Relaxed structures: CdCl2

In CdCl2, every Cd atom was replaced by Mg, Fe, Zn or Hg. Each began in the structure of CdCl2, and the atoms and the lattice relaxed within its symmetry.

CdCl2 (R-3m), relaxed in optB88-vdW (SIESTA):
{"group": "R-3m", "cell": {"a": 3.885, "c": 17.445}, "sites": [["Cd", "3a", 0, 0, 0], ["Cl", "6c", 0, 0, 0.2493]]}

MgCl2 (R-3m), relaxed in optB88-vdW (SIESTA):
{"group": "R-3m", "cell": {"a": 3.666, "c": 17.472}, "sites": [["Cl", "6c", 0, 0, 0.2538], ["Mg", "3a", 0, 0, 0]]}

FeCl2 (R-3m), spin-polarized, relaxed in optB88-vdW (SIESTA):
{"group": "R-3m", "cell": {"a": 3.52, "c": 17.594}, "sites": [["Cl", "6c", 0, 0, 0.2529], ["Fe", "3a", 0, 0, 0]]}

ZnCl2 (R-3m), relaxed in rev-vdW-DF2 (VASP):
{"group": "R-3m", "cell": {"a": 3.559, "c": 17.346}, "sites": [["Cl", "6c", 0, 0, 0.2541], ["Zn", "3a", 0, 0, 0]]}

ZnCl2 (R-3m), relaxed in optB88-vdW (SIESTA):
{"group": "R-3m", "cell": {"a": 3.594, "c": 17.505}, "sites": [["Cl", "6c", 0, 0, 0.2533], ["Zn", "3a", 0, 0, 0]]}

HgCl2 (R-3m), unstable to distortion according to a learned potential, relaxed in optB88-vdW (SIESTA):
{"group": "R-3m", "cell": {"a": 3.964, "c": 17.447}, "sites": [["Cl", "6c", 0, 0, 0.2476], ["Hg", "3a", 0, 0, 0]]}

HgCl2 (R-3m), held on the lattice of CdCl2, relaxed in rev-vdW-DF2 (VASP):
{"group": "R-3m", "cell": {"a": 3.855, "c": 17.404}, "sites": [["Cl", "6c", 0, 0, 0.2463], ["Hg", "3a", 0, 0, 0]]}

HgCl2 (R-3m), held on the lattice of CdCl2, relaxed in optB88-vdW (SIESTA):
{"group": "R-3m", "cell": {"a": 3.885, "c": 17.441}, "sites": [["Cl", "6c", 0, 0, 0.2454], ["Hg", "3a", 0, 0, 0]]}
